Relaxed structures: Li3PS4

One point defect at a time was put into Li3PS4: Li vacancy (site 2 of 2); P-on-S antisite (site 1 of 3); Ar interstitial. The perfect cell has 32 atoms. Its lattice was held, and the atoms relaxed.

Li3PS4 (Pmn21), relaxed in r2SCAN (our DFT code):
{"group": "Pmn2_1", "cell": {"a": 7.728, "b": 6.582, "c": 6.189}, "sites": [["Li", "2a", 0, 0.1463, 0.0022], ["Li", "4b", 0.2434, 0.3162, 0.5117], ["P", "2a", 0, 0.818, 0.5123], ["S", "2a", 0, 0.1114, 0.4019], ["S", "2a", 0, 0.8097, 0.8436], ["S", "4b", 0.2178, 0.6726, 0.4028]]}

Li3PS4 (Pmn21), relaxed in PBEsol (GPAW):
{"group": "Pmn2_1", "cell": {"a": 7.717, "b": 6.578, "c": 6.165}, "sites": [["Li", "2a", 0, 0.1476, 0.9994], ["Li", "4b", 0.2421, 0.3143, 0.5124], ["P", "2a", 0, 0.8164, 0.5124], ["S", "2a", 0, 0.11, 0.3993], ["S", "2a", 0, 0.8091, 0.846], ["S", "4b", 0.2189, 0.6699, 0.4036]]}

A neutral Li vacancy (site 2 of 2) in Li3PS4 (Pmn21), 32-atom cell, spin-polarized, relaxed in r2SCAN (our DFT code):
31
Lattice="0 -6.5822 -6.1894 0 6.5822 -6.1894 7.7276 0 6.1894" pbc="T T T"
S 0.013 -5.248 -7.158
S 2.213 -2.171 -6.889
S 3.864 0.746 -6.804
Li 1.963 2.107 -6.174
Li 0.079 5.675 -6.235
Li 1.99 -4.468 -6.055
P 3.846 -1.189 -6.137
Li 0.067 -1.016 -6.134
S 3.662 -1.329 -4.108
S 3.949 5.332 -4.03
S 1.6 -4.392 -3.653
S 7.652 -0.761 -3.738
S 1.694 2.193 -3.727
S 0.169 -0.72 -3.628
S 5.977 2.108 -3.643
Li 3.78 -5.594 -3.087
Li 3.784 0.892 -3.05
Li 1.875 4.546 -3.119
Li 5.735 -2.108 -3.024
P 0.034 1.226 -3.017
P 7.699 1.168 -3.019
Li 5.961 4.456 -3.003
S 7.717 1.174 -0.961
S 2.242 -2.124 -0.618
S 5.583 -2.146 -0.586
S 3.87 0.744 -0.566
S 5.574 4.464 -0.553
Li 5.77 2.089 0.036
Li 5.736 -4.487 0.117
P 3.894 -1.198 0.102
S 6.049 2.104 2.465

A neutral Li vacancy (site 2 of 2) in Li3PS4 (Pmn21), 32-atom cell, spin-polarized, relaxed in PBEsol (GPAW):
31
Lattice="0 -6.5781 -6.1648 0 6.5781 -6.1648 7.7172 0 6.1648" pbc="T T T"
S 0.013 -5.169 -7.108
S 2.222 -2.205 -6.891
S 3.854 0.733 -6.77
Li 0.097 5.708 -6.308
Li 1.945 2.098 -6.172
P 3.844 -1.213 -6.106
Li 2.01 -4.462 -5.985
Li 0.104 -1.075 -6.037
S 3.633 -1.389 -4.08
S 3.935 5.336 -4.006
S 7.646 -0.733 -3.799
S 1.691 2.205 -3.731
S 1.575 -4.316 -3.584
S 5.933 2.111 -3.585
S 0.218 -0.727 -3.533
Li 3.761 -5.568 -3.078
Li 3.743 0.851 -3.067
Li 1.849 4.559 -3.13
Li 5.751 -2.086 -3.031
P 0.03 1.24 -2.997
P 7.676 1.168 -3
Li 5.961 4.478 -3.009
S 7.697 1.102 -0.938
S 2.256 -2.133 -0.661
S 5.598 -2.154 -0.576
S 3.861 0.745 -0.582
S 5.591 4.461 -0.555
Li 5.766 2.087 0.023
Li 5.704 -4.491 0.149
P 3.899 -1.199 0.096
S 6.025 2.109 2.453

A neutral P-on-S antisite (site 1 of 3) in Li3PS4 (Pmn21), 32-atom cell, spin-polarized, relaxed in r2SCAN (our DFT code):
32
Lattice="0 -6.5822 -6.1894 0 6.5822 -6.1894 7.7276 0 6.1894" pbc="T T T"
S 0 -0.757 -9.871
P 0 1.186 -9.225
S 0 1.284 -7.181
S 0 -5.272 -7.144
S 2.193 -2.17 -6.841
S 3.849 0.733 -6.783
Li 0 -0.968 -6.379
Li 0 5.679 -6.17
Li 1.991 -4.493 -6.136
P 3.83 -1.196 -6.1
Li 1.972 2.065 -6.074
S 3.742 -1.246 -4.045
S 3.985 5.336 -4.045
P 0 -0.696 -3.877
S 1.693 -4.468 -3.725
S 6.035 2.115 -3.725
S 1.705 2.196 -3.67
Li 3.882 -5.618 -3.063
Li 5.778 -2.036 -3.066
Li 3.846 0.964 -3.063
Li 1.949 4.546 -3.066
P 0 1.242 -3.019
Li 1.831 -2.218 -2.911
Li 5.897 4.364 -2.911
S 5.535 -2.17 -0.652
S 3.878 0.733 -0.594
S 2.179 -2.146 -0.512
S 5.549 4.436 -0.512
Li 5.736 -4.493 0.053
P 3.898 -1.196 0.089
Li 5.755 2.065 0.115
S 6.023 2.196 2.52

A neutral P-on-S antisite (site 1 of 3) in Li3PS4 (Pmn21), 32-atom cell, spin-polarized, relaxed in PBEsol (GPAW):
32
Lattice="0 -6.5781 -6.1648 0 6.5781 -6.1648 7.7172 0 6.1648" pbc="T T T"
S 0 -0.752 -9.843
P 0 1.192 -9.185
S 0 -5.25 -7.099
S 0 1.275 -7.134
S 2.186 -2.194 -6.83
S 3.839 0.724 -6.774
Li 0 -0.993 -6.379
Li 0 5.686 -6.157
Li 2.005 -4.504 -6.106
P 3.815 -1.205 -6.077
Li 1.975 2.051 -6.045
S 3.702 -1.248 -4.018
S 4.015 5.33 -4.018
P 0 -0.688 -3.874
S 1.698 -4.449 -3.704
S 6.019 2.129 -3.704
S 1.71 2.208 -3.649
Li 3.876 -5.606 -3.068
Li 5.762 -2.014 -3.074
Li 3.841 0.972 -3.068
Li 1.956 4.564 -3.074
P 0 1.245 -3.003
Li 1.79 -2.203 -2.877
Li 5.927 4.375 -2.877
S 5.531 -2.194 -0.665
S 3.879 0.724 -0.609
S 2.163 -2.153 -0.485
S 5.554 4.426 -0.485
Li 5.712 -4.504 0.059
P 3.902 -1.205 0.087
Li 5.742 2.051 0.119
S 6.007 2.208 2.515

A neutral Ar interstitial in Li3PS4 (Pmn21), 32-atom cell, relaxed in r2SCAN (our DFT code):
33
Lattice="0 -6.5822 -6.1894 0 6.5822 -6.1894 7.7276 0 6.1894" pbc="T T T"
S 0.05 -0.627 -9.9
P 0.173 1.321 -9.273
Li 3.474 0.496 -9.005
S 0.055 -5.232 -7.296
S 0.051 1.336 -7.229
S 2.229 -2.181 -6.761
S 3.836 0.708 -6.616
Li 0.029 -0.916 -6.292
Li 0.021 5.709 -6.2
Li 2.101 -4.525 -6.126
P 3.923 -1.242 -6.039
Li 1.955 2.164 -6.032
S 0.406 2.81 -4.19
S 3.892 5.026 -4.057
S 4.009 -1.443 -4.01
S 0.081 -0.571 -3.841
S 6.276 2.293 -3.8
S 1.917 -4.409 -3.68
S 5.355 -4.846 -3.417
Li 6.032 -2.523 -3.272
Ar 3.15 1.727 -3.293
Li 1.935 -1.999 -3.028
Li 1.815 4.421 -3.013
Li 5.996 4.588 -3.045
Li 5.219 0.285 -2.623
S 5.593 -2.148 -0.701
S 2.203 -2.104 -0.624
S 5.605 4.435 -0.617
S 4.033 0.703 -0.444
Li 5.793 -4.488 -0.01
P 3.926 -1.248 0.105
Li 5.889 2.172 0.376
P 7.298 1.276 3.086

A neutral Ar interstitial in Li3PS4 (Pmn21), 32-atom cell, relaxed in PBEsol (GPAW):
33
Lattice="0 -6.5781 -6.1648 0 6.5781 -6.1648 7.7172 0 6.1648" pbc="T T T"
S 0.065 -0.636 -9.82
P 0.179 1.341 -9.237
Li 3.419 0.449 -8.976
S 0.06 -5.233 -7.265
S 0.057 1.403 -7.185
S 2.214 -2.172 -6.726
S 3.842 0.71 -6.606
Li 0.033 -0.877 -6.319
Li 2.097 -4.518 -6.11
Li 0.009 5.698 -6.149
P 3.92 -1.24 -6.005
Li 1.99 2.156 -5.965
S 0.369 2.827 -4.199
S 4.002 -1.438 -3.97
S 3.909 4.991 -4.041
S 0.082 -0.559 -3.864
S 6.247 2.285 -3.792
S 1.931 -4.386 -3.674
S 5.31 -4.849 -3.385
Li 6.021 -2.531 -3.283
Ar 3.124 1.716 -3.296
Li 1.909 -1.982 -3.015
Li 1.832 4.374 -3
Li 6.018 4.588 -3.025
Li 5.298 0.22 -2.56
S 5.593 -2.124 -0.738
S 2.185 -2.11 -0.611
S 5.603 4.417 -0.603
S 4.025 0.715 -0.452
Li 5.784 -4.468 -0.033
P 3.918 -1.244 0.096
Li 5.869 2.167 0.397
P 7.268 1.276 3.067
